Relaxed structures: Ag2HgSnS2Te2

In Ag2HgSnS2Te2, one S atom in 8 was replaced by As or Bi. All runs used one cell of 32 atoms, in which the atoms and the lattice relaxed.

Ag2HgSnS2Te2 (C2), relaxed in LDA (CP2K):
{"group": "C2", "cell": {"a": 13.417, "b": 5.978, "c": 6.03, "beta": 115.46}, "sites": [["Ag", "4c", 0.249, 0.9909, 0.3097], ["Hg", "2a", 0, 0.502, 0], ["S", "4c", 0.1195, 0.2503, 0.3689], ["Sn", "2b", 0, 0.0364, 0.5], ["Te", "4c", 0.1396, 0.7652, 0.874]]}

As substituting for S in Ag2HgSnS2Te2 (C2), 1 in 8, relaxed in r2SCAN (our DFT code):
32
Lattice="-2.606 6.0365 5.4552 -2.6393 -6.1104 5.5204 13.8569 0.0374 0.1192" pbc="T T T"
Hg 6.908 -0.062 0.254
Ag 2.681 0.005 1.78
S 0.611 1.48 1.997
As 7.772 -1.489 2.2
Sn 5.623 -2.796 2.813
Sn 12.529 0.224 2.852
S 3.61 -1.559 3.519
S 10.639 1.606 3.555
Ag 1.643 -3.123 3.766
Ag 1.733 2.926 3.751
Ag 8.659 0.108 3.968
Te -0.409 -1.464 4.777
Te 6.453 1.559 4.844
Te -0.285 4.636 4.785
Te 6.406 -4.507 4.85
Hg -2.532 3.129 5.503
Hg 11.214 -2.972 5.619
Hg 4.195 -0.052 5.596
Te 2.031 -4.46 6.213
Te 2.03 1.6 6.22
Te 9.025 4.644 6.222
Te 8.965 -1.432 6.303
Ag 6.919 -3.151 7.217
Ag 0.028 -0.099 7.209
Ag 7.034 2.887 7.213
S -1.995 1.425 7.478
S 4.925 -1.582 7.619
Sn -3.911 0.115 8.246
Sn 2.949 -2.859 8.284
S 1.022 -1.561 8.995
S 7.991 1.451 9.042
Ag 5.932 -0.006 9.366

As substituting for S in Ag2HgSnS2Te2 (C2), 1 in 8, relaxed in PBEsol (our DFT code):
32
Lattice="-2.5957 5.9884 5.4339 -2.6309 -6.0595 5.4954 13.6218 0.0394 0.0299" pbc="T T T"
Hg 6.76 -0.076 0.158
Ag 2.615 -0.019 1.733
S 0.638 1.484 1.991
As 7.67 -1.444 2.126
Sn 5.518 -2.756 2.741
Sn 12.3 0.234 2.761
S 10.4 1.638 3.449
S 3.484 -1.538 3.465
Ag 1.675 2.9 3.744
Ag 1.578 -3.091 3.762
Ag 8.507 0.131 3.902
Te 6.267 -4.471 4.795
Te -0.425 -1.47 4.776
Te 6.332 1.54 4.79
Te -0.284 4.579 4.778
Hg 10.986 -2.994 5.503
Hg 4.107 -0.072 5.515
Hg -2.521 3.074 5.492
Te 1.919 -4.439 6.144
Te 1.945 1.567 6.146
Te 8.821 4.603 6.103
Te 8.76 -1.427 6.161
Ag 6.763 -3.095 7.099
Ag -0.021 -0.093 7.136
Ag 6.903 2.876 7.108
S 4.843 -1.539 7.537
S -1.963 1.434 7.452
Sn 2.853 -2.823 8.203
Sn -3.897 0.115 8.212
S 0.896 -1.533 8.914
S 7.743 1.443 8.922
Ag 5.749 -0.002 9.287

As substituting for S in Ag2HgSnS2Te2 (C2), 1 in 8, relaxed in LDA (CP2K):
32
Lattice="-2.5708 5.9381 5.389 -2.6055 -6.01 5.4516 13.5349 0.0388 0.051" pbc="T T T"
Hg 6.717 -0.09 0.143
Ag 2.603 -0.012 1.737
S 0.638 1.467 1.983
As 7.606 -1.425 2.121
Sn 5.493 -2.732 2.73
Sn 12.227 0.23 2.756
S 3.469 -1.533 3.441
S 10.338 1.615 3.433
Ag 1.567 -3.058 3.731
Ag 1.661 2.875 3.717
Ag 8.457 0.124 3.887
Te -0.425 -1.449 4.738
Te -0.283 4.554 4.739
Te 6.233 -4.426 4.768
Te 6.295 1.539 4.768
Hg -2.49 3.01 5.437
Hg 10.923 -2.997 5.48
Hg 4.098 -0.092 5.473
Te 1.927 -4.396 6.108
Te 8.722 -1.414 6.144
Te 1.953 1.556 6.111
Te 8.793 4.571 6.067
Ag 6.723 -3.064 7.075
Ag -0.009 -0.088 7.092
Ag 6.872 2.877 7.079
S -1.938 1.418 7.399
S 4.823 -1.528 7.494
Sn -3.862 0.119 8.148
Sn 2.848 -2.798 8.15
S 0.898 -1.529 8.843
S 7.705 1.433 8.862
Ag 5.728 -0.001 9.214

Bi substituting for S in Ag2HgSnS2Te2 (C2), 1 in 8, relaxed in r2SCAN (our DFT code):
32
Lattice="-2.6014 6.0733 5.4443 -2.6689 -6.1926 5.5419 13.9361 0.0759 0.1263" pbc="T T T"
Hg 6.857 -0.006 0.212
Ag 2.693 0.016 1.836
S 0.604 1.485 1.975
Bi 8.067 -1.469 2.281
Sn 5.579 -2.812 2.805
Sn 12.599 0.281 2.862
S 3.545 -1.617 3.544
S 10.774 1.775 3.525
Ag 1.75 2.906 3.737
Ag 1.574 -3.189 3.781
Ag 8.853 0.402 4.271
Te 6.358 -4.542 4.844
Te -0.46 -1.49 4.768
Te 6.377 1.501 4.783
Te -0.211 4.673 4.812
Hg 11.262 -2.999 5.617
Hg 4.108 -0.144 5.649
Hg -2.457 3.171 5.553
Te 1.965 -4.497 6.24
Te 1.994 1.583 6.218
Te 9.145 4.743 6.177
Te 9.021 -1.443 6.335
Ag 7.424 2.691 7.004
Ag 6.919 -3.168 7.172
Ag 0.013 -0.144 7.209
S -2.02 1.384 7.473
S 4.927 -1.61 7.663
Sn 2.934 -2.894 8.295
Sn -3.904 0.042 8.288
S 0.982 -1.618 8.997
S 8.061 1.421 9.053
Ag 5.925 0.055 9.366

Bi substituting for S in Ag2HgSnS2Te2 (C2), 1 in 8, relaxed in PBEsol (our DFT code):
32
Lattice="-2.5861 6.018 5.4231 -2.6511 -6.1245 5.5083 13.6995 0.0731 0.0543" pbc="T T T"
Hg 6.717 -0.039 0.104
Ag 2.625 -0.005 1.807
S 0.622 1.482 1.974
Bi 7.956 -1.416 2.214
Sn 5.474 -2.756 2.748
Sn 12.366 0.281 2.8
S 10.543 1.813 3.437
S 3.42 -1.591 3.509
Ag 1.68 2.886 3.724
Ag 1.517 -3.163 3.774
Ag 8.703 0.424 4.197
Te 6.261 1.482 4.733
Te 6.231 -4.501 4.791
Te -0.462 -1.503 4.77
Te -0.201 4.62 4.818
Hg 11.036 -3.014 5.514
Hg -2.444 3.123 5.541
Hg 4.035 -0.149 5.581
Te 1.924 1.567 6.147
Te 8.943 4.7 6.08
Te 1.869 -4.479 6.173
Te 8.827 -1.427 6.197
Ag 7.276 2.68 6.921
Ag 6.778 -3.101 7.054
Ag -0.017 -0.124 7.124
S -1.977 1.392 7.44
S 4.861 -1.562 7.585
Sn 2.852 -2.851 8.205
Sn -3.88 0.044 8.248
S 0.868 -1.588 8.901
S 7.826 1.414 8.939
Ag 5.761 0.053 9.289

Bi substituting for S in Ag2HgSnS2Te2 (C2), 1 in 8, relaxed in LDA (CP2K):
32
Lattice="-2.565 5.9662 5.3822 -2.6286 -6.0718 5.4673 13.6179 0.0714 0.0695" pbc="T T T"
Ag 2.62 0.005 1.798
S 0.624 1.461 1.962
Bi 7.855 -1.396 2.201
Sn 5.441 -2.745 2.74
Sn 12.298 0.27 2.782
S 10.482 1.776 3.418
S 3.407 -1.577 3.48
Ag 1.502 -3.113 3.741
Ag 1.671 2.85 3.698
Ag 8.647 0.401 4.167
Te -0.468 -1.474 4.738
Te 6.23 1.491 4.723
Te 6.204 -4.456 4.767
Te -0.197 4.59 4.773
Hg 10.974 -3.011 5.493
Hg 4.043 -0.164 5.533
Hg -2.412 3.055 5.477
Hg 4.112 5.92 5.453
Te 8.922 4.655 6.039
Te 1.882 -4.425 6.133
Te 1.932 1.546 6.113
Te 8.788 -1.414 6.187
Ag 7.223 2.701 6.917
Ag 6.74 -3.071 7.039
Ag -0.013 -0.117 7.092
S -1.955 1.38 7.394
S 4.843 -1.548 7.545
Sn 2.849 -2.824 8.156
Sn -3.851 0.055 8.19
S 0.869 -1.587 8.835
S 7.787 1.405 8.886
Ag 5.745 0.047 9.223
